Relaxed structures: Sn2SeTe

Films of Sn2SeTe with (100) faces were cut to different thicknesses. Each has the bulk's composition, and bare surfaces. Indices refer to the conventional cell of the ordered crystal (C2/m). On the cubic axes of the simpler crystal in which Se and Te aren't told apart, (100) is of the type {111}. The in-plane lattice was held at the bulk's, and all atoms relaxed.

The (100) surface of Sn2SeTe (C2/m), 7.1 Å film, relaxed in PBEsol (GPAW):
8
Lattice="4.3223 0 0 0 7.4157 0 0 0 19.9153" pbc="T T F"
Sn 0 6.231 6.904
Te 0 3.644 8.087
Se 2.161 7.376 8.293
Sn 0 1.191 9.958
Sn 2.161 4.899 9.958
Se 2.161 2.421 11.622
Te 0 6.154 11.828
Sn 0 3.566 13.011

The (100) surface of Sn2SeTe (C2/m), 14.2 Å film, relaxed in PBEsol (GPAW):
16
Lattice="4.3223 0 0 0 7.4157 0 0 0 27.0239" pbc="T T F"
Sn 0 6.371 6.878
Te 0 3.662 7.961
Se 2.161 7.321 8.351
Sn 2.161 4.769 9.784
Sn 0 1.325 10.119
Se 2.161 2.408 11.644
Te 0 6.122 11.772
Sn 0 3.589 13.545
Sn 2.161 7.399 13.479
Te 2.161 4.865 15.252
Se 0 1.164 15.38
Sn 2.161 2.247 16.905
Sn 0 6.219 17.24
Se 0 3.667 18.673
Te 2.161 7.326 19.063
Sn 2.161 4.617 20.145

The (100) surface of Sn2SeTe (C2/m), 21.3 Å film, relaxed in PBEsol (GPAW):
24
Lattice="4.3223 0 0 0 7.4157 0 0 0 34.1326" pbc="T T F"
Sn 0 6.34 6.887
Te 0 3.664 7.994
Se 2.161 7.323 8.354
Sn 2.161 4.792 9.819
Sn 0 1.262 10.122
Se 2.161 2.403 11.652
Te 0 6.118 11.804
Sn 2.161 0.046 13.545
Sn 0 3.497 13.485
Te 2.161 4.859 15.191
Se 0 1.15 15.404
Sn 2.161 2.381 17.066
Sn 0 6.089 17.066
Se 0 3.613 18.728
Te 2.161 7.319 18.942
Sn 0 1.266 20.648
Sn 2.161 4.717 20.587
Te 0 6.061 22.328
Se 2.161 2.36 22.48
Sn 0 3.501 24.011
Sn 2.161 7.386 24.313
Se 2.161 4.855 25.779
Te 0 1.099 26.139
Sn 0 5.839 27.245
